Hexagonal BeTaSi from first principles

BeTaSi was modelled from BeHfSi (P63/mmc) by replacing Hf by Ta.

VASP relaxed the cell in PBEsol, with PBE PAW potentials (Be, Si, Ta_pv), a 450 eV cutoff, Gaussian smearing of 0.1 eV. A copy was also relaxed with the machine-learned potential PET-OMAD-S.

Computing times, on virtual CPUs of a shared Intel Xeon server
Method | k-points | One run
PBEsol (VASP) | 11×11×5 | 20 s on 1 CPU
TPSS (VASP) | 11×11×5 | 1.7 min on 1 CPU
PET-OMAD-S | n/a | under 1 s on 1 CPU
One run is the wall time to compute the 6-atom cell from scratch, at fixed geometry with those k-points, plus any analysis of its bands, orbitals and charges, which differs between methods.

The thermal expansion is from quasi-harmonic theory to first order, for the perfect crystal. Against 85 measured crystals, PBEsol's mean coefficient was typically 8% off in insulators and 12% in metals, mostly too low, and one time in ten a quarter off or more. The phonons were computed in supercells, with k-meshes of their own and a smearing of 0.3 eV. The heat capacity is that of harmonic phonons and any free electrons at the static lattice, with the work of expansion. Against 97 measured crystals, PBEsol's heat capacity was typically 1.5% off, and one time in ten 5% or more.

data_BeTaSi
_symmetry_space_group_name_H-M 'P63/mmc'
_symmetry_Int_Tables_number 194
_cell_length_a 3.655
_cell_length_b 3.655
_cell_length_c 6.535
_cell_angle_alpha 90
_cell_angle_beta 90
_cell_angle_gamma 120
loop_
_atom_site_label
_atom_site_fract_x
_atom_site_fract_y
_atom_site_fract_z
Be1 0.3333 0.6667 0.25
Si1 0.6667 0.3333 0.25
Ta1 0 0 0

Formation energy (eV/atom): PBEsol gives −0.318
Volume per atom (Å³): PBEsol gives 12.60, PET-OMAD-S gives 12.68
Mean linear thermal expansion coefficient at 300 K (10⁻⁶/K): PBEsol gives 7.90
Heat capacity at constant pressure at 300 K (J/(K·mol of atoms)): PBEsol gives 19.8

It has no band gap in PBEsol, and the states at the Fermi level are mainly Ta d.

At 0 K, PBEsol finds no imaginary vibration at the zone centre, though PET-OMAD-S finds it unstable, with imaginary vibration in a supercell of 48 atoms (down to 65i cm⁻¹).